Relaxed structures: K7NbAs4

One point defect at a time was put into K7NbAs4: K vacancy (9-fold site); K vacancy (3-fold site); K vacancy (11-fold site). The perfect cell has 24 atoms. Its lattice was held, and the atoms relaxed.

K7NbAs4 (Pmn21), relaxed in r2SCAN:
{"group": "Pmn2_1", "cell": {"a": 10.244, "b": 9.163, "c": 8.319}, "sites": [["As", "2a", 0, 0.4114, 0.7912], ["As", "2a", 0, 0.6843, 0.1689], ["As", "4b", 0.2036, 0.8084, 0.7746], ["K", "2a", 0, 0.0379, 0.9965], ["K", "2a", 0, 0.3403, 0.2052], ["K", "2a", 0, 0.9023, 0.4765], ["K", "4b", 0.2103, 0.5337, 0.4953], ["K", "4b", 0.2162, 0.1663, 0.6619], ["Nb", "2a", 0, 0.6757, 0.87]]}

K7NbAs4 (Pmn21), relaxed in PBEsol:
{"group": "Pmn2_1", "cell": {"a": 10.17, "b": 9.092, "c": 8.246}, "sites": [["As", "2a", 0, 0.4092, 0.7909], ["As", "2a", 0, 0.6825, 0.1695], ["As", "4b", 0.2041, 0.8081, 0.7744], ["K", "2a", 0, 0.0356, 0.9941], ["K", "2a", 0, 0.3389, 0.2074], ["K", "2a", 0, 0.8986, 0.477], ["K", "4b", 0.2112, 0.5337, 0.4958], ["K", "4b", 0.217, 0.1659, 0.6617], ["Nb", "2a", 0, 0.6745, 0.8692]]}

A neutral K vacancy (9-fold site) in K7NbAs4 (Pmn21), 24-atom cell, spin-polarized, relaxed in r2SCAN:
23
Lattice="0 0 -8.319 0 -9.1632 0 -10.2442 0 0" pbc="T T T"
K -7.283 -4.234 -8.302
K -2.961 -4.234 -8.302
K -5.122 -0.822 -8.169
Nb 0 -6.154 -7.162
As 0 -3.807 -6.351
As -8.145 -7.265 -6.324
As -2.099 -7.265 -6.324
K -5.122 -5.922 -5.793
As -5.122 -2.765 -5.597
K -8.096 -1.385 -5.597
K -2.148 -1.385 -5.597
K -5.122 -8.705 -4.077
K -8.173 -4.733 -3.889
K -2.071 -4.733 -3.889
K 0 -8.127 -3.815
Nb -5.122 -2.914 -3.107
As -5.122 -5.345 -2.404
As -7.184 -1.697 -2.324
As -3.06 -1.697 -2.324
As 0 -5.907 -1.314
K -7.502 -7.666 -1.246
K -2.742 -7.666 -1.246
K 0 -2.423 -1.135

A neutral K vacancy (9-fold site) in K7NbAs4 (Pmn21), 24-atom cell, spin-polarized, relaxed in PBEsol:
23
Lattice="0 0 -8.2461 0 -9.0925 0 -10.1699 0 0" pbc="T T T"
K -7.241 -4.211 -8.226
K -2.929 -4.211 -8.226
K -5.085 -0.852 -8.099
Nb 0 -6.1 -7.091
As -8.077 -7.21 -6.267
As -2.093 -7.21 -6.267
As 0 -3.757 -6.302
K -5.085 -5.886 -5.756
K -8.04 -1.368 -5.552
K -2.13 -1.368 -5.552
As -5.085 -2.754 -5.545
K -5.085 -8.659 -4.026
K -8.11 -4.687 -3.868
K -2.06 -4.687 -3.868
K 0 -8.012 -3.798
Nb -5.085 -2.905 -3.07
As -5.085 -5.325 -2.379
As -7.139 -1.69 -2.301
As -3.031 -1.69 -2.301
As 0 -5.839 -1.307
K -7.462 -7.617 -1.227
K -2.708 -7.617 -1.227
K 0 -2.375 -1.118

A neutral K vacancy (3-fold site) in K7NbAs4 (Pmn21), 24-atom cell, spin-polarized, relaxed in r2SCAN:
23
Lattice="0 0 -8.319 0 -9.1632 0 -10.2442 0 0" pbc="T T T"
K 0 -0.325 -8.3
K -7.23 -4.236 -8.221
K -3.014 -4.236 -8.221
K -5.122 -0.827 -8.099
Nb 0 -6.136 -7.237
As -8.15 -7.381 -6.577
As -2.094 -7.381 -6.577
As 0 -3.732 -6.55
K -5.122 -6.032 -5.878
As -5.122 -2.851 -5.551
K -8.172 -1.389 -5.312
K -2.072 -1.389 -5.312
K -5.122 -8.891 -4.11
K -8.149 -4.96 -4.119
K -2.095 -4.96 -4.119
Nb -5.122 -3.053 -3.066
As -5.122 -5.509 -2.463
As -7.169 -1.853 -2.222
As -3.075 -1.853 -2.222
K 0 -3.053 -1.683
K -7.471 -7.732 -1.574
K -2.773 -7.732 -1.574
As 0 -6.214 -1.376

A neutral K vacancy (3-fold site) in K7NbAs4 (Pmn21), 24-atom cell, spin-polarized, relaxed in PBEsol:
23
Lattice="0 0 -8.2461 0 -9.0925 0 -10.1699 0 0" pbc="T T T"
K -7.202 -4.224 -8.164
K -2.967 -4.224 -8.164
K 0 -0.303 -8.201
K -5.085 -0.813 -8.018
Nb 0 -6.095 -7.178
As -8.078 -7.326 -6.512
As -2.092 -7.326 -6.512
As 0 -3.69 -6.49
K -5.085 -5.992 -5.856
As -5.085 -2.825 -5.504
K -8.12 -1.361 -5.255
K -2.05 -1.361 -5.255
K -5.085 -8.824 -4.063
K -8.106 -4.959 -4.087
K -2.064 -4.959 -4.087
Nb -5.085 -3.038 -3.035
As -5.085 -5.478 -2.455
As -7.118 -1.837 -2.197
As -3.052 -1.837 -2.197
K 0 -3.021 -1.687
K -7.431 -7.658 -1.549
K -2.739 -7.658 -1.549
As 0 -6.132 -1.381

A neutral K vacancy (11-fold site) in K7NbAs4 (Pmn21), 24-atom cell, spin-polarized, relaxed in r2SCAN:
23
Lattice="0 0 -8.319 0 -9.1632 0 -10.2442 0 0" pbc="T T T"
K -3.038 -4.338 -8.241
K -7.239 -4.158 -8.117
K -5.103 -0.904 -8.099
K -9.699 -0.507 -7.906
Nb -10.235 -6.158 -7.311
As -0.126 -3.753 -6.659
As -1.998 -7.448 -6.495
As -8.076 -7.163 -6.457
K -4.992 -6.124 -5.676
As -5.161 -2.934 -5.541
K -2.277 -1.461 -5.473
K -6.094 -9.1 -4.577
K -8.11 -4.494 -4.292
K -2.083 -4.932 -4.098
K -9.981 -8.394 -4.025
Nb -5.155 -2.958 -3.056
As -5.113 -5.351 -2.365
As -3.061 -1.846 -2.279
As -7.222 -1.756 -2.164
K -0.033 -3.074 -1.691
K -2.852 -7.776 -1.487
As -10.237 -6.283 -1.473
K -7.273 -7.527 -1.343

A neutral K vacancy (11-fold site) in K7NbAs4 (Pmn21), 24-atom cell, spin-polarized, relaxed in PBEsol:
23
Lattice="0 0 -8.2461 0 -9.0925 0 -10.1699 0 0" pbc="T T T"
K -3.005 -4.314 -8.189
K -7.197 -4.137 -8.06
K -5.066 -0.934 -8.037
K -9.615 -0.495 -7.788
Nb -10.16 -6.101 -7.24
As -0.129 -3.705 -6.596
As -1.983 -7.396 -6.439
As -8.005 -7.098 -6.397
K -4.951 -6.082 -5.638
As -5.131 -2.924 -5.499
K -2.28 -1.441 -5.425
K -6.042 -9.046 -4.521
K -8.042 -4.46 -4.26
K -2.07 -4.891 -4.067
K -9.911 -8.283 -3.991
Nb -5.12 -2.951 -3.023
As -5.074 -5.335 -2.351
As -3.039 -1.829 -2.265
As -7.179 -1.752 -2.14
K -0.04 -3.027 -1.679
K -2.819 -7.722 -1.477
As -10.163 -6.21 -1.464
K -7.225 -7.469 -1.328
